Relaxed structures: Ba2Fe4S3Se3

In Ba2Fe4S3Se3, one Se atom in 6 (4-fold site) was replaced by Br or Te. All runs used one cell of 24 atoms, in which the atoms and the lattice relaxed.

Ba2Fe4S3Se3 (Amm2), relaxed in PBEsol (Quantum ESPRESSO) (doubtful):
{"group": "Amm2", "cell": {"a": 5.206, "b": 8.755, "c": 10.616}, "sites": [["Ba", "2a", 0, 0, 0.3224], ["Ba", "2b", 0.5, 0, 0.6777], ["Fe", "8f", 0.2434, 0.1446, 0.0006], ["S", "2a", 0, 0, 0.8909], ["S", "4d", 0, 0.2089, 0.6082], ["Se", "2b", 0.5, 0, 0.1247], ["Se", "4e", 0.5, 0.2056, 0.3827]]}

Br substituting for Se (4-fold site) in Ba2Fe4S3Se3 (Amm2), 1 in 6, spin-polarized, relaxed in PBEsol (Quantum ESPRESSO) (doubtful):
{"group": "Imm2", "cell": {"a": 8.669, "b": 10.509, "c": 11.465}, "sites": [["Ba", "2a", 0, 0, 0.3329], ["Ba", "2b", 0, 0.5, 0.3135], ["Ba", "4d", 0, 0.2565, 0.6877], ["Br", "2a", 0, 0, 0.8607], ["Fe", "8e", 0.1452, 0.133, 0.0048], ["Fe", "8e", 0.1504, 0.3667, 0.9951], ["S", "4d", 0, 0.2664, 0.1166], ["S", "8e", 0.2116, 0.2547, 0.3768], ["Se", "2b", 0, 0.5, 0.8812], ["Se", "4c", 0.2066, 0, 0.6142], ["Se", "4c", 0.2162, 0.5, 0.6337]]}
